Computed properties of Sr6Cu5AgZn6 (P-6)

This crystal was derived from SrAgIn (P-62m) by replacing In by Zn, then replacing 83.3% of the Ag by Cu in an ordered pattern.

Structure relaxed by r2SCAN in our DFT code. Also run on that structure: the hybrid HSE06 (our DFT code). Relaxed separately: PBEsol (our DFT code) and the machine-learned potential PET-OMat-S.

Computing times, on virtual CPUs of a shared AMD EPYC server
Method | k-points | One run
r2SCAN (our DFT code) | 5×5×4 | 2.5 min on 1 CPU
r2SCAN (VASP) | 5×5×4 | not given
PBEsol (our DFT code) | 5×5×4 | 92 s on 1 CPU
r2SCAN+D3(BJ) (our DFT code) | 5×5×4 | 74 s on 2 CPUs
HSE06 (our DFT code) | 5×5×4 | 2.2 min on 12 CPUs
HSE12s (our DFT code) | 5×5×4 | 2.1 min on 12 CPUs
PET-OMat-S | n/a | under 1 s on 1 CPU
One run is the wall time to compute the 18-atom cell from scratch, at fixed geometry with those k-points, plus any analysis of its bands, orbitals and charges, which differs between methods.

A machine-learned potential finds that this structure, once disturbed, distorts and gains at least 5 meV per atom. HSE06 tends to make a metal's bands too wide and its moments too large, so a GGA is often nearer to measurement. The density of states is a broadened average over interpolated bands, and can be 20% or more from the value at the Fermi level itself.

Formation energy (eV/atom): r2SCAN gives −0.078, PBEsol gives −0.069, PET-OMat-S gives −0.120
Volume per atom (Å³): r2SCAN gives 22.70, PBEsol gives 21.77, PET-OMat-S gives 23.17
Density of states within 0.4 eV of E_F (states/eV per atom): r2SCAN gives 0.56, HSE06 gives 0.49, PBEsol gives 0.59

It has no band gap in r2SCAN. It has none in HSE06 or HSE12s either.

At 0 K, PBEsol finds it unstable, with imaginary vibration at the zone centre (down to 27i cm⁻¹).

The crystal is hexagonal (P-6). Its primitive cell in extended XYZ format, in Å:
18
Lattice="7.6178 0 0 -3.8089 6.5972 0 0 0 8.1301" pbc="T T T"
Sr 5.355 3.862 0.036
Sr 5.355 3.862 4.029
Sr 4.476 0.029 0.036
Sr 4.476 0.029 4.029
Sr 1.596 2.707 0.036
Sr 1.596 2.707 4.029
Cu 0 0 0.006
Cu 0 0 4.059
Cu 3.809 2.199 2.033
Cu 3.809 2.199 6.098
Cu 0 4.398 2.033
Ag 0 4.398 6.098
Zn -0.833 1.464 2.033
Zn 6.758 1.426 6.098
Zn -2.124 6.586 2.033
Zn 1.665 0.031 6.098
Zn 2.957 5.144 2.033
Zn 3.003 5.14 6.098